Monoclinic Mo2WGeSi5 from first principles

This crystal was built from W3GeSi5 (Cm; itself made from WSi2 by substitution) by replacing 66.7% of the W by Mo in an ordered pattern.

GPAW relaxed the cell in PBEsol, with GPAW's PBE PAW data sets, plane waves to 500 eV, Gaussian smearing of 0.1 eV. A copy was also relaxed with the machine-learned potential PET-OMAD-S.

Computing times, on virtual CPUs of a shared server
Method | k-points | One run
PBEsol (GPAW) | 11×11×4 | 2.4 min on 6 CPUs
rSCAN (VASP) | 11×11×4 | not given
PET-OMAD-S | n/a | under 1 s on 1 CPU
One run is the wall time to compute the 9-atom cell from scratch, at fixed geometry with those k-points, plus any analysis of its bands, orbitals and charges, which differs between methods.

The density of states is a broadened average over interpolated bands, and can be 20% or more from the value at the Fermi level itself.

Method | Formation energy (eV/atom) | Volume per atom (Å³) | Bulk modulus (GPa) | Density of states within 0.4 eV of E_F (states/eV per atom)
PBEsol | −0.477 | 13.59 | n/a | 0.15
PET-OMAD-S | −0.480 | 13.56 | 201 | n/a

It has no band gap in PBEsol, and the states at the Fermi level are mainly Mo d and W d. Local-orbital PBE in the program SIESTA disagrees on the formation energy, giving −0.356 eV/atom.

At 0 K, PET-OMAD-S finds no imaginary vibration in a supercell of 36 atoms. Its PBEsol energy of mixing from W3GeSi5 and Mo3GeSi5 in the Cm structure is −4 meV/atom.

The crystal is monoclinic, Cm (No. 8), with a = 8.515 Å, b = 3.215 Å, c = 9.652 Å, β = 112.2°. Its sites are Si 2a (0.336, 0, 0.108), 2a (0.337, 0, 0.449), 2a (0.665, 0, 0.555), 2a (0.334, 0, 0.778), 2a (0.664, 0, 0.888); Ge 2a (0.666, 0, 0.222); Mo 2a (0.998, 0, 0.996), 2a (0, 0, 0.336); W 2a (0.000, 0, 0.667).